Relaxed structures: TaRuRhCo

In TaRuRhCo at 7.5 GPa, every Rh atom was replaced by Cu, Ir or Pt. Each began in the structure of TaRuRhCo, and the atoms and the lattice relaxed at 7.5 GPa within its symmetry.

TaRuRhCo (Pmmm), at 7.5 GPa, relaxed in r2SCAN (VASP):
{"group": "Pmmm", "cell": {"a": 3.715, "b": 3.764, "c": 3.81}, "sites": [["Co", "1g", 0, 0.5, 0.5], ["Rh", "1d", 0.5, 0, 0.5], ["Ru", "1f", 0.5, 0.5, 0], ["Ta", "1a", 0, 0, 0]]}

TaRuRhCo (Pmmm), at 7.5 GPa, relaxed in vdW-DF-cx (SIESTA):
{"group": "Pmmm", "cell": {"a": 3.722, "b": 3.757, "c": 3.794}, "sites": [["Co", "1g", 0, 0.5, 0.5], ["Rh", "1d", 0.5, 0, 0.5], ["Ru", "1f", 0.5, 0.5, 0], ["Ta", "1a", 0, 0, 0]]}

TaRuCuCo (Pmmm), at 7.5 GPa, spin-polarized, relaxed in PBE (VASP):
{"group": "Pmmm", "cell": {"a": 3.517, "b": 3.845, "c": 3.856}, "sites": [["Co", "1d", 0.5, 0, 0.5], ["Cu", "1g", 0, 0.5, 0.5], ["Ru", "1f", 0.5, 0.5, 0], ["Ta", "1a", 0, 0, 0]]}

TaRuCuCo (Pmmm), at 7.5 GPa, spin-polarized, relaxed in r2SCAN (VASP):
{"group": "Pmmm", "cell": {"a": 3.507, "b": 3.798, "c": 3.861}, "sites": [["Co", "1d", 0.5, 0, 0.5], ["Cu", "1g", 0, 0.5, 0.5], ["Ru", "1f", 0.5, 0.5, 0], ["Ta", "1a", 0, 0, 0]]}

TaRuCuCo (Pmmm), at 7.5 GPa, spin-polarized, relaxed in vdW-DF-cx (SIESTA):
{"group": "Pmmm", "cell": {"a": 3.485, "b": 3.803, "c": 3.826}, "sites": [["Co", "1f", 0.5, 0.5, 0], ["Cu", "1g", 0, 0.5, 0.5], ["Ru", "1d", 0.5, 0, 0.5], ["Ta", "1a", 0, 0, 0]]}

TaRuIrCo (Pmmm), at 7.5 GPa, relaxed in PBE (VASP):
{"group": "Pmmm", "cell": {"a": 3.771, "b": 3.785, "c": 3.839}, "sites": [["Co", "1g", 0, 0.5, 0.5], ["Ir", "1d", 0.5, 0, 0.5], ["Ru", "1f", 0.5, 0.5, 0], ["Ta", "1a", 0, 0, 0]]}

TaRuIrCo (Pmmm), at 7.5 GPa, relaxed in r2SCAN (VASP):
{"group": "Pmmm", "cell": {"a": 3.743, "b": 3.769, "c": 3.824}, "sites": [["Co", "1g", 0, 0.5, 0.5], ["Ir", "1d", 0.5, 0, 0.5], ["Ru", "1f", 0.5, 0.5, 0], ["Ta", "1a", 0, 0, 0]]}

TaRuIrCo (Pmmm), at 7.5 GPa, relaxed in vdW-DF-cx (SIESTA):
{"group": "Pmmm", "cell": {"a": 3.742, "b": 3.758, "c": 3.809}, "sites": [["Co", "1g", 0, 0.5, 0.5], ["Ir", "1d", 0.5, 0, 0.5], ["Ru", "1f", 0.5, 0.5, 0], ["Ta", "1a", 0, 0, 0]]}

TaRuPtCo (Pmmm), at 7.5 GPa, relaxed in PBE (VASP):
{"group": "Pmmm", "cell": {"a": 3.734, "b": 3.773, "c": 3.932}, "sites": [["Co", "1d", 0.5, 0, 0.5], ["Pt", "1g", 0, 0.5, 0.5], ["Ru", "1f", 0.5, 0.5, 0], ["Ta", "1a", 0, 0, 0]]}

TaRuPtCo (Pmmm), at 7.5 GPa, relaxed in r2SCAN (VASP):
{"group": "Pmmm", "cell": {"a": 3.714, "b": 3.743, "c": 3.921}, "sites": [["Co", "1d", 0.5, 0, 0.5], ["Pt", "1g", 0, 0.5, 0.5], ["Ru", "1f", 0.5, 0.5, 0], ["Ta", "1a", 0, 0, 0]]}

TaRuPtCo (Pmmm), at 7.5 GPa, relaxed in vdW-DF-cx (SIESTA):
{"group": "Pmmm", "cell": {"a": 3.711, "b": 3.752, "c": 3.897}, "sites": [["Co", "1d", 0.5, 0, 0.5], ["Pt", "1g", 0, 0.5, 0.5], ["Ru", "1f", 0.5, 0.5, 0], ["Ta", "1a", 0, 0, 0]]}
